HfTiTa2Si8 (P2)

The starting structure is that of TiSi2 (Fddd), with 1/2 of the Ti replaced by Ta and 1/4 of the Ti replaced by Hf in one ordered arrangement.

VASP relaxed the cell in r2SCAN, with PBE PAW potentials (Si, Ti_sv, Hf_pv, Ta_pv), a 450 eV cutoff, Gaussian smearing of 0.1 eV. A copy was also relaxed with PBEsol (GPAW) and the machine-learned potential PET-OMat-S.

Computing times, on virtual CPUs of a shared Intel Xeon server
Method | k-points | One run
r2SCAN (VASP) | 7×4×7 | not given
r2SCAN (GPAW) | 7×4×7 | 5.7 min on 8 CPUs
PBEsol (GPAW) | 7×4×7 | 3 min on 6 CPUs
LAK (VASP) | 7×4×7 | not given
PET-OMat-S | n/a | under 1 s on 1 CPU
One run is the wall time to compute the 12-atom cell from scratch, at fixed geometry with those k-points, plus any analysis of its bands, orbitals and charges, which differs between methods.

The density of states is a broadened average over interpolated bands, and can be 20% or more from the value at the Fermi level itself. The k-mesh alone can make changes of about 3% in the density of states, so its trend here is hardly resolved.

The crystal is monoclinic, P2 (No. 3), with a = 4.855 Å, b = 8.403 Å, c = 4.955 Å, β = 119.2°. Its sites are Si 1a (0, 0.841, 0), 1a (0, 0.151, 0), 1d (1/2, 0.094, 1/2), 1d (1/2, 0.406, 1/2), 1c (1/2, 0.345, 0), 1c (1/2, 0.662, 0), 1b (0, 0.598, 1/2), 1b (0, 0.903, 1/2); Ti 1d (1/2, 0.752, 1/2); Hf 1a (0, 0.500, 0); Ta 1c (1/2, 0.999, 0), 1b (0, 0.249, 1/2).

Property | Method and value
Formation energy (eV/atom) | r2SCAN gives −0.457, PBEsol gives −0.590, PET-OMat-S gives −0.480
Volume per atom (Å³) | r2SCAN gives 14.70, PBEsol gives 14.59, PET-OMat-S gives 14.94
Bulk modulus (GPa) | PET-OMat-S gives 159
Density of states within 0.4 eV of E_F (states/eV per atom) | r2SCAN gives 0.25, PBEsol gives 0.27

It has no band gap in r2SCAN.

At 0 K, PET-OMat-S finds no imaginary vibration in a supercell of 48 atoms.